Relaxed structures: B6NP4As

In B6NP4As, every B atom was replaced by Al, Ga or In. Each began in the structure of B6NP4As, and the atoms and the lattice relaxed within its symmetry.

B6NP4As (P3m1), unstable to distortion according to a learned potential, relaxed in r2SCAN (VASP):
{"group": "P3m1", "cell": {"a": 3.141, "c": 15.565}, "sites": [["As", "1a", 0, 0, 0.6204], ["B", "1a", 0, 0, 0.1818], ["B", "1a", 0, 0, 0.4866], ["B", "1a", 0, 0, 0.8386], ["B", "1c", "2/3", "1/3", 0.0086], ["B", "1c", "2/3", "1/3", 0.3184], ["B", "1c", "2/3", "1/3", 0.67], ["N", "1a", 0, 0, 0.2851], ["P", "1a", 0, 0, 0.9655], ["P", "1c", "2/3", "1/3", 0.1351], ["P", "1c", "2/3", "1/3", 0.4445], ["P", "1c", "2/3", "1/3", 0.7954]]}

B6NP4As (P3m1), unstable to distortion according to a learned potential, relaxed in TM (VASP):
{"group": "P3m1", "cell": {"a": 3.124, "c": 15.504}, "sites": [["As", "1a", 0, 0, 0.6201], ["B", "1a", 0, 0, 0.1819], ["B", "1a", 0, 0, 0.4866], ["B", "1a", 0, 0, 0.8388], ["B", "1c", "2/3", "1/3", 0.0087], ["B", "1c", "2/3", "1/3", 0.3179], ["B", "1c", "2/3", "1/3", 0.6704], ["N", "1a", 0, 0, 0.2853], ["P", "1a", 0, 0, 0.9654], ["P", "1c", "2/3", "1/3", 0.1351], ["P", "1c", "2/3", "1/3", 0.4442], ["P", "1c", "2/3", "1/3", 0.7955]]}

Al6NP4As (P3m1), unstable to distortion according to a learned potential, relaxed in r2SCAN (VASP):
{"group": "P3m1", "cell": {"a": 3.776, "c": 18.524}, "sites": [["Al", "1a", 0, 0, 0.1877], ["Al", "1a", 0, 0, 0.4835], ["Al", "1a", 0, 0, 0.8396], ["Al", "1c", "2/3", "1/3", 0.0127], ["Al", "1c", "2/3", "1/3", 0.3121], ["Al", "1c", "2/3", "1/3", 0.6668], ["As", "1a", 0, 0, 0.6159], ["N", "1a", 0, 0, 0.2886], ["P", "1a", 0, 0, 0.9679], ["P", "1c", "2/3", "1/3", 0.1409], ["P", "1c", "2/3", "1/3", 0.4395], ["P", "1c", "2/3", "1/3", 0.7948]]}

Al6NP4As (P3m1), unstable to distortion according to a learned potential, relaxed in PBEsol (VASP):
{"group": "P3m1", "cell": {"a": 3.775, "c": 18.535}, "sites": [["Al", "1a", 0, 0, 0.1879], ["Al", "1a", 0, 0, 0.4832], ["Al", "1a", 0, 0, 0.8399], ["Al", "1c", "2/3", "1/3", 0.0129], ["Al", "1c", "2/3", "1/3", 0.3115], ["Al", "1c", "2/3", "1/3", 0.667], ["As", "1a", 0, 0, 0.6156], ["N", "1a", 0, 0, 0.289], ["P", "1a", 0, 0, 0.968], ["P", "1c", "2/3", "1/3", 0.141], ["P", "1c", "2/3", "1/3", 0.439], ["P", "1c", "2/3", "1/3", 0.7949]]}

Al6NP4As (P3m1), unstable to distortion according to a learned potential, relaxed in TM (VASP):
{"group": "P3m1", "cell": {"a": 3.76, "c": 18.482}, "sites": [["Al", "1a", 0, 0, 0.188], ["Al", "1a", 0, 0, 0.4833], ["Al", "1a", 0, 0, 0.8399], ["Al", "1c", "2/3", "1/3", 0.013], ["Al", "1c", "2/3", "1/3", 0.3115], ["Al", "1c", "2/3", "1/3", 0.6671], ["As", "1a", 0, 0, 0.6155], ["N", "1a", 0, 0, 0.2892], ["P", "1a", 0, 0, 0.9679], ["P", "1c", "2/3", "1/3", 0.1409], ["P", "1c", "2/3", "1/3", 0.4389], ["P", "1c", "2/3", "1/3", 0.7948]]}

In6NP4As (P3m1), relaxed in r2SCAN (VASP):
{"group": "P3m1", "cell": {"a": 4.094, "c": 20.161}, "sites": [["As", "1a", 0, 0, 0.6171], ["In", "1a", 0, 0, 0.1826], ["In", "1a", 0, 0, 0.486], ["In", "1a", 0, 0, 0.8394], ["In", "1c", "2/3", "1/3", 0.0108], ["In", "1c", "2/3", "1/3", 0.3152], ["In", "1c", "2/3", "1/3", 0.6682], ["N", "1a", 0, 0, 0.2903], ["P", "1a", 0, 0, 0.966], ["P", "1c", "2/3", "1/3", 0.1373], ["P", "1c", "2/3", "1/3", 0.4426], ["P", "1c", "2/3", "1/3", 0.7945]]}

In6NP4As (P3m1), relaxed in PBEsol (VASP):
{"group": "P3m1", "cell": {"a": 4.077, "c": 20.087}, "sites": [["As", "1a", 0, 0, 0.6169], ["In", "1a", 0, 0, 0.1827], ["In", "1a", 0, 0, 0.4858], ["In", "1a", 0, 0, 0.8396], ["In", "1c", "2/3", "1/3", 0.0109], ["In", "1c", "2/3", "1/3", 0.3147], ["In", "1c", "2/3", "1/3", 0.6685], ["N", "1a", 0, 0, 0.2905], ["P", "1a", 0, 0, 0.9661], ["P", "1c", "2/3", "1/3", 0.1374], ["P", "1c", "2/3", "1/3", 0.4422], ["P", "1c", "2/3", "1/3", 0.7947]]}

In6NP4As (P3m1), relaxed in TM (VASP):
{"group": "P3m1", "cell": {"a": 4.074, "c": 20.1}, "sites": [["As", "1a", 0, 0, 0.6163], ["In", "1a", 0, 0, 0.1833], ["In", "1a", 0, 0, 0.4852], ["In", "1a", 0, 0, 0.8399], ["In", "1c", "2/3", "1/3", 0.0115], ["In", "1c", "2/3", "1/3", 0.3141], ["In", "1c", "2/3", "1/3", 0.6683], ["N", "1a", 0, 0, 0.2914], ["P", "1a", 0, 0, 0.9663], ["P", "1c", "2/3", "1/3", 0.1378], ["P", "1c", "2/3", "1/3", 0.4415], ["P", "1c", "2/3", "1/3", 0.7945]]}
